Relaxed structures: Pu2O3

A uniaxial stress strained Pu2O3 along [11-20]. Positive strain is tensile. The atoms and the rest of the lattice relaxed, so that the only stress is the imposed one.

Pu2O3 (P-3m1), +1.2% uniaxial strain along [11-20], spin-polarized, relaxed in PBEsol:
{"group": "C2/m", "cell": {"a": 6.412, "b": 3.768, "c": 5.811, "beta": 90.27}, "sites": [["O", "2a", 0, 0, 0], ["O", "4i", 0.168, 0.5, 0.3574], ["Pu", "4i", 0.1681, 0.5, 0.7584]]}

Pu2O3 (P-3m1), +1.2% uniaxial strain along [11-20], spin-polarized, relaxed in r2SCAN:
{"group": "C2/m", "cell": {"a": 6.643, "b": 3.899, "c": 5.67, "beta": 90.29}, "sites": [["O", "2a", 0, 0, 0], ["O", "4i", 0.1677, 0.5, 0.3486], ["Pu", "4i", 0.1681, 0.5, 0.7638]]}

Pu2O3 (P-3m1), +2.4% uniaxial strain along [11-20], spin-polarized, relaxed in PBEsol:
{"group": "C2/m", "cell": {"a": 6.376, "b": 3.813, "c": 5.789, "beta": 90.52}, "sites": [["O", "2a", 0, 0, 0], ["O", "4i", 0.1694, 0.5, 0.3567], ["Pu", "4i", 0.1696, 0.5, 0.7582]]}

Pu2O3 (P-3m1), +2.4% uniaxial strain along [11-20], spin-polarized, relaxed in r2SCAN:
{"group": "C2/m", "cell": {"a": 6.615, "b": 3.945, "c": 5.641, "beta": 90.58}, "sites": [["O", "2a", 0, 0, 0], ["O", "4i", 0.1687, 0.5, 0.3476], ["Pu", "4i", 0.1695, 0.5, 0.7641]]}

Pu2O3 (P-3m1), +3.6% uniaxial strain along [11-20], spin-polarized, relaxed in PBEsol:
{"group": "C2/m", "cell": {"a": 6.34, "b": 3.857, "c": 5.768, "beta": 90.8}, "sites": [["O", "2a", 0, 0, 0], ["O", "4i", 0.1707, 0.5, 0.3558], ["Pu", "4i", 0.1711, 0.5, 0.7579]]}

Pu2O3 (P-3m1), +3.6% uniaxial strain along [11-20], spin-polarized, relaxed in r2SCAN:
{"group": "C2/m", "cell": {"a": 6.589, "b": 3.991, "c": 5.613, "beta": 90.87}, "sites": [["O", "2a", 0, 0, 0], ["O", "4i", 0.1697, 0.5, 0.3465], ["Pu", "4i", 0.1709, 0.5, 0.7643]]}

Pu2O3 (P-3m1), +3.6% uniaxial strain along [11-20], other dimensions held, spin-polarized, relaxed in PBEsol:
{"group": "C2/m", "cell": {"a": 6.449, "b": 3.857, "c": 5.834, "beta": 90.0}, "sites": [["O", "2a", 0, 0, 0], ["O", "4i", 0.1689, 0.5, 0.6439], ["Pu", "4i", 0.1693, 0.5, 0.2438]]}

Pu2O3 (P-3m1), +3.6% uniaxial strain along [11-20], other dimensions held, spin-polarized, relaxed in r2SCAN:
{"group": "C2/m", "cell": {"a": 6.673, "b": 3.991, "c": 5.702, "beta": 90.0}, "sites": [["O", "2a", 0, 0, 0], ["O", "4i", 0.1684, 0.5, 0.652], ["Pu", "4i", 0.1692, 0.5, 0.2382]]}
